Relaxed structures: PtBiSb

In PtBiSb, one Sb atom in 8 (site 2 of 2) was replaced by Si, In or Pb. All runs used one cell of 24 atoms, in which the atoms and the lattice relaxed.

PtBiSb (R3), relaxed in PBEsol (VASP):
{"group": "R3", "cell": {"a": 9.314, "c": 11.436}, "sites": [["Bi", "3a", 0, 0, 0.3731], ["Bi", "9b", 0.0047, 0.7504, 0.1245], ["Pt", "3a", 0, 0, 0.9927], ["Pt", "9b", 0.161, 0.342, 0.3346], ["Sb", "3a", 0, 0, 0.6284], ["Sb", "9b", 0.087, 0.4172, 0.5428]]}

Si substituting for Sb (site 2 of 2) in PtBiSb (R3), 1 in 8, relaxed in PBEsol (VASP):
{"group": "R3", "cell": {"a": 9.23, "c": 22.915}, "sites": [["Bi", "3a", 0, 0, 0.317], ["Bi", "3a", 0, 0, 0.8048], ["Bi", "9b", 0.0048, 0.2562, 0.4367], ["Bi", "9b", 0.0062, 0.2551, 0.9378], ["Pt", "3a", 0, 0, 0.0042], ["Pt", "3a", 0, 0, 0.5019], ["Pt", "9b", 0.1597, 0.818, 0.8335], ["Pt", "9b", 0.1724, 0.8092, 0.3338], ["Sb", "3a", 0, 0, 0.1889], ["Sb", "9b", 0.0886, 0.6747, 0.729], ["Sb", "9b", 0.0898, 0.6686, 0.229], ["Si", "3a", 0, 0, 0.6834]]}

In substituting for Sb (site 2 of 2) in PtBiSb (R3), 1 in 8, relaxed in PBEsol (VASP):
{"group": "R3", "cell": {"a": 9.343, "c": 22.772}, "sites": [["Bi", "3a", 0, 0, 0.19], ["Bi", "3a", 0, 0, 0.6859], ["Bi", "9b", 0.0837, 0.4126, 0.229], ["Bi", "9b", 0.0847, 0.413, 0.7282], ["In", "3a", 0, 0, 0.3204], ["Pt", "3a", 0, 0, 0.4964], ["Pt", "3a", 0, 0, 0.9951], ["Pt", "9b", 0.003, 0.5131, 0.0008], ["Pt", "9b", 0.0078, 0.5143, 0.4997], ["Sb", "3a", 0, 0, 0.8144], ["Sb", "9b", 0.002, 0.754, 0.4373], ["Sb", "9b", 0.0046, 0.7534, 0.9376]]}

Pb substituting for Sb (site 2 of 2) in PtBiSb (R3), 1 in 8, relaxed in PBEsol (VASP):
{"group": "R3", "cell": {"a": 9.368, "c": 22.764}, "sites": [["Bi", "3a", 0, 0, 0.1851], ["Bi", "3a", 0, 0, 0.6872], ["Bi", "9b", 0.0836, 0.4126, 0.7284], ["Bi", "9b", 0.084, 0.4125, 0.229], ["Pb", "3a", 0, 0, 0.3164], ["Pt", "3a", 0, 0, 0.4962], ["Pt", "3a", 0, 0, 0.9957], ["Pt", "9b", 0.0085, 0.5141, 0.5002], ["Pt", "9b", 0.155, 0.8216, 0.3346], ["Sb", "3a", 0, 0, 0.8154], ["Sb", "9b", 0.0026, 0.7526, 0.938], ["Sb", "9b", 0.0027, 0.7531, 0.4378]]}
